Relaxed structures: Ru3PtNiSi5

In Ru3PtNiSi5, every Ni atom was replaced by Ti, V, Pd or Ir. Each began in the structure of Ru3PtNiSi5, and the atoms and the lattice relaxed within its symmetry.

Ru3PtTiSi5 (P4mm), held on the lattice of Ru3PtNiSi5, relaxed in PBE:
{"group": "P4mm", "cell": {"a": 2.955, "c": 14.665}, "sites": [["Pt", "1a", 0, 0, 0.391], ["Ru", "1a", 0, 0, 0.0034], ["Ru", "1a", 0, 0, 0.1966], ["Ru", "1a", 0, 0, 0.8094], ["Si", "1b", 0.5, 0.5, 0.0964], ["Si", "1b", 0.5, 0.5, 0.2877], ["Si", "1b", 0.5, 0.5, 0.4921], ["Si", "1b", 0.5, 0.5, 0.7148], ["Si", "1b", 0.5, 0.5, 0.9047], ["Ti", "1a", 0, 0, 0.6039]]}
